Relaxed structures: V3Pd

In V3Pd, one V atom in 24 was replaced by Si, Ca or Ir. All runs used one cell of 32 atoms, in which the atoms and the lattice relaxed.

Si substituting for V in V3Pd (Pm-3n), 1 in 24, relaxed in r2SCAN:
{"group": "I-4m2", "cell": {"a": 9.53, "c": 9.594}, "sites": [["Pd", "8i", 0, 0.2479, 0.3726], ["Pd", "8i", 0, 0.2498, 0.8717], ["Si", "2d", 0, 0.5, 0.75], ["V", "2a", 0, 0, 0], ["V", "2b", 0, 0, 0.5], ["V", "2c", 0, 0.5, 0.25], ["V", "4e", 0, 0, 0.251], ["V", "4f", 0, 0.5, 0.0102], ["V", "16j", 0.1243, 0.2519, 0.6247], ["V", "16j", 0.1255, 0.2514, 0.1234]]}

Ca substituting for V in V3Pd (Pm-3n), 1 in 24, relaxed in r2SCAN:
{"group": "I-4m2", "cell": {"a": 9.638, "c": 9.649}, "sites": [["Ca", "2d", 0, 0.5, 0.75], ["Pd", "8i", 0, 0.2434, 0.8753], ["Pd", "8i", 0, 0.2493, 0.3702], ["V", "2a", 0, 0, 0], ["V", "2b", 0, 0, 0.5], ["V", "2c", 0, 0.5, 0.25], ["V", "4e", 0, 0, 0.249], ["V", "4f", 0, 0.5, 0.0218], ["V", "16j", 0.1245, 0.2508, 0.1228], ["V", "16j", 0.1273, 0.2429, 0.6206]]}

Ir substituting for V in V3Pd (Pm-3n), 1 in 24, relaxed in r2SCAN:
{"group": "I-4m2", "cell": {"a": 9.546, "c": 9.597}, "sites": [["Ir", "2d", 0, 0.5, 0.75], ["Pd", "8i", 0, 0.2441, 0.8812], ["Pd", "8i", 0, 0.2475, 0.3771], ["V", "2a", 0, 0, 0], ["V", "2b", 0, 0, 0.5], ["V", "2c", 0, 0.5, 0.25], ["V", "4e", 0, 0, 0.2502], ["V", "4f", 0, 0.5, 0.008], ["V", "16j", 0.123, 0.2534, 0.6284], ["V", "16j", 0.1269, 0.2528, 0.1285]]}
